Relaxed structures: LaPt2Ga

In LaPt2Ga, every Ga atom was replaced by Al, Si or Sn. Each began in the structure of LaPt2Ga, and the atoms and the lattice relaxed within its symmetry.

LaPt2Ga (R-3m), relaxed in PBEsol (our DFT code):
{"group": "R-3m", "cell": {"a": 4.344, "c": 14.917}, "sites": [["Ga", "3b", 0, 0, 0.5], ["La", "3a", 0, 0, 0], ["Pt", "6c", 0, 0, 0.2099]]}

LaPt2Ga (R-3m), relaxed in vdW-DF2 (VASP):
{"group": "R-3m", "cell": {"a": 4.52, "c": 15.763}, "sites": [["Ga", "3b", 0, 0, 0.5], ["La", "3a", 0, 0, 0], ["Pt", "6c", 0, 0, 0.2161]]}

LaPt2Ga (R-3m), relaxed in r2SCAN+SOC (our DFT code):
{"group": "R-3m", "cell": {"a": 4.351, "c": 15.3}, "sites": [["Ga", "3b", 0, 0, 0.5], ["La", "3a", 0, 0, 0], ["Pt", "6c", 0, 0, 0.2086]]}

LaPt2Al (R-3m), relaxed in PBEsol (our DFT code):
{"group": "R-3m", "cell": {"a": 4.316, "c": 15.107}, "sites": [["Al", "3b", 0, 0, 0.5], ["La", "3a", 0, 0, 0], ["Pt", "6c", 0, 0, 0.2099]]}

LaPt2Al (R-3m), relaxed in vdW-DF2 (VASP):
{"group": "R-3m", "cell": {"a": 4.403, "c": 16.342}, "sites": [["Al", "3b", 0, 0, 0.5], ["La", "3a", 0, 0, 0], ["Pt", "6c", 0, 0, 0.2145]]}

LaPt2Al (R-3m), relaxed in r2SCAN+SOC (our DFT code):
{"group": "R-3m", "cell": {"a": 4.317, "c": 15.526}, "sites": [["Al", "3b", 0, 0, 0.5], ["La", "3a", 0, 0, 0], ["Pt", "6c", 0, 0, 0.2086]]}

LaPt2Si (R-3m), relaxed in r2SCAN (our DFT code):
{"group": "R-3m", "cell": {"a": 4.196, "c": 15.997}, "sites": [["La", "3a", 0, 0, 0], ["Pt", "6c", 0, 0, 0.208], ["Si", "3b", 0, 0, 0.5]]}

LaPt2Si (R-3m), relaxed in vdW-DF2 (VASP):
{"group": "R-3m", "cell": {"a": 4.308, "c": 16.683}, "sites": [["La", "3a", 0, 0, 0], ["Pt", "6c", 0, 0, 0.2132], ["Si", "3b", 0, 0, 0.5]]}

LaPt2Si (R-3m), relaxed in r2SCAN+SOC (our DFT code):
{"group": "R-3m", "cell": {"a": 4.191, "c": 16.01}, "sites": [["La", "3a", 0, 0, 0], ["Pt", "6c", 0, 0, 0.2076], ["Si", "3b", 0, 0, 0.5]]}

LaPt2Sn (R-3m), relaxed in PBEsol (our DFT code):
{"group": "R-3m", "cell": {"a": 4.566, "c": 14.618}, "sites": [["La", "3a", 0, 0, 0], ["Pt", "6c", 0, 0, 0.2111], ["Sn", "3b", 0, 0, 0.5]]}

LaPt2Sn (R-3m), relaxed in vdW-DF2 (VASP):
{"group": "R-3m", "cell": {"a": 4.785, "c": 15.163}, "sites": [["La", "3a", 0, 0, 0], ["Pt", "6c", 0, 0, 0.2208], ["Sn", "3b", 0, 0, 0.5]]}

LaPt2Sn (R-3m), relaxed in r2SCAN+SOC (our DFT code):
{"group": "R-3m", "cell": {"a": 4.557, "c": 15.165}, "sites": [["La", "3a", 0, 0, 0], ["Pt", "6c", 0, 0, 0.2094], ["Sn", "3b", 0, 0, 0.5]]}

LaPt2Sn (R-3m), held on the lattice of LaPt2Ga, relaxed in r2SCAN (our DFT code):
{"group": "R-3m", "cell": {"a": 4.353, "c": 15.3}, "sites": [["La", "3a", 0, 0, 0], ["Pt", "6c", 0, 0, 0.2174], ["Sn", "3b", 0, 0, 0.5]]}

LaPt2Sn (R-3m), held on the lattice of LaPt2Ga, relaxed in PBEsol (our DFT code):
{"group": "R-3m", "cell": {"a": 4.344, "c": 14.918}, "sites": [["La", "3a", 0, 0, 0], ["Pt", "6c", 0, 0, 0.2182], ["Sn", "3b", 0, 0, 0.5]]}

LaPt2Sn (R-3m), held on the lattice of LaPt2Ga, relaxed in vdW-DF2 (VASP):
{"group": "R-3m", "cell": {"a": 4.52, "c": 15.763}, "sites": [["La", "3a", 0, 0, 0], ["Pt", "6c", 0, 0, 0.2261], ["Sn", "3b", 0, 0, 0.5]]}

LaPt2Sn (R-3m), held on the lattice of LaPt2Ga, relaxed in r2SCAN+SOC (our DFT code):
{"group": "R-3m", "cell": {"a": 4.351, "c": 15.299}, "sites": [["La", "3a", 0, 0, 0], ["Pt", "6c", 0, 0, 0.2162], ["Sn", "3b", 0, 0, 0.5]]}
